Magnetic moments of NaNiTaO4 (P4322)

The starting structure is that of LiMnNbO4 (P4322), with Mn replaced by Ni, Li replaced by Na, and Nb replaced by Ta.

Method
VASP relaxed the atoms and the lattice in PBE+U, with PBE PAW potentials (O, Na_pv, Ni_pv, Ta_pv), a 520 eV cutoff, Gaussian smearing of 0.05 eV, U = 6.2 eV on Ni d and 4×4×3 k-points along the computed cell's own vectors. r2SCAN was run once at that geometry, with no U, from the same starting spins. The spins are collinear and spin–orbit coupling is left out, so no moment has an orbital part. An atom's moment is the part within a sphere round it, so the atoms' moments needn't add up to the cell's. In a test, such moments on V to Ni lay typically 0.2 to 0.4 μB from measured ordered moments. In a test, a search of spin orders like the one below ended with antiparallel spins for three in four known antiferromagnets, and with parallel ones for seven in eight ferromagnets.

Computing times, on virtual CPUs of a shared Intel Xeon server
Method | k-points | Work | Runs | Total CPU time
PBE+U (VASP) | 4×4×3 | 1 cell of 28 atoms, relaxed | 4 | 1.9 h
r2SCAN (VASP) | 4×4×3 | 1 cell of 28 atoms, fixed geometry | 1 | 54 min
A total includes any relaxation, mostly from another method's geometry, and further runs for band edges, spin states, other properties or references, whose cells and meshes can differ.

The PBE+U formation energy is against the pure elements, each relaxed by the same method but with no U on Ni. It includes the fitted corrections of Wang et al. (2021) that the Materials Project uses: −0.687 eV for each O and −2.541 eV for each Ni. In a test on known compounds, such values lay typically 0.05 eV per atom from measured enthalpies, and over 0.18 in one case of ten. It doesn't show whether the crystal is stable against other compounds.

Results
Property | Method and value
Net spin moment of the 28-atom cell | PBE+U gives 8.00 μB, r2SCAN gives 8.01 μB
Formation energy | PBE+U gives −2.463 eV/atom
Volume | PBE+U gives 12.24 Å³ per atom

In PBE+U the state given has parallel spins, and a gap at the computed k-points. Its spins started with sizes of 3 μB on Ni. The crystal was first relaxed from a start with parallel spins, and two other patterns of signs were then tried at that geometry. The first state is the one given. The nearest other had antiparallel spins that don't cancel, with a net moment of 4.00 μB for this cell, and lay within 1 meV per atom of Ni of it, above or below. So small a difference leaves the true order open. The relaxation kept the symmetry of the atoms and their starting spins. Any distortions of under 0.02 Å were then averaged out.

Structure
The crystal is tetragonal, P4322 (No. 95), with a = 6.237 Å, c = 8.810 Å. These and the sites are of the conventional cell, and the computed one has 28 atoms.

Element | Site | Position | Spin moment in PBE+U (μB) | Spin moment in r2SCAN (μB)
O | 8d | 0.2742, 0.0042, 0.0193 | 0.02 | 0.04
O | 8d | 0.4961, 0.2725, 0.2625 | 0.05 | 0.08
Na | 4a | 0, 0.7544, 0 | 0.00 | 0.00
Ni | 4b | 1/2, 0.7519, 0 | 1.80 | 1.69
Ta | 4c | 0.2623, 0.2623, 0.1250 | 0.04 | 0.04